Trigonal MoVS3Te from first principles

The starting structure is that of MoS2 (P6_3/mmc), with 1/2 of the Mo replaced by V and 1/4 of the S replaced by Te in one ordered arrangement.

The geometry is from PBE+D3(BJ) (GPAW, 500 eV cutoff) under symmetry constraints. Single-point runs followed with LDA (VASP).

Computing times, on virtual CPUs of a shared server
Method | k-points | One run
PBE+D3(BJ) (GPAW) | 13×13×3 | 2.4 min on 6 CPUs
LDA (VASP) | 13×13×3 | not given
One run is the wall time to compute the 6-atom cell from scratch, at fixed geometry with those k-points, plus any analysis of its bands, orbitals and charges, which differs between methods.

The density of states is a broadened average over interpolated bands, and can be 20% or more from the value at the Fermi level itself. The formation energy's elemental references include the S8 molecule. The spins were started parallel, and another order may lie lower. A review of the runs doubts the density of states, as the average over energy may be far from the value at the Fermi level itself, and can even change the other way.

data_MoVS3Te
_symmetry_space_group_name_H-M 'P3m1'
_symmetry_Int_Tables_number 156
_cell_length_a 3.24
_cell_length_b 3.24
_cell_length_c 12.048
_cell_angle_alpha 90
_cell_angle_beta 90
_cell_angle_gamma 120
loop_
_atom_site_label
_atom_site_fract_x
_atom_site_fract_y
_atom_site_fract_z
S1 0.3333 0.6667 0.6081
S2 0 0 0.3762
S3 0 0 0.1351
V1 0.3333 0.6667 0.2558
Mo1 0 0 0.7311
Te1 0.3333 0.6667 0.8936

Method | Formation energy (eV/atom) | Spin moment per atom (μB) | Volume per atom (Å³) | Density of states at E_F (states/eV per atom)
PBE+D3(BJ) | −0.790 | 0.11 | 18.25 | 0.41
LDA | n/a | 0.00 | n/a | 0.56

It has no band gap in PBE+D3(BJ), and the states at the Fermi level are mainly V d.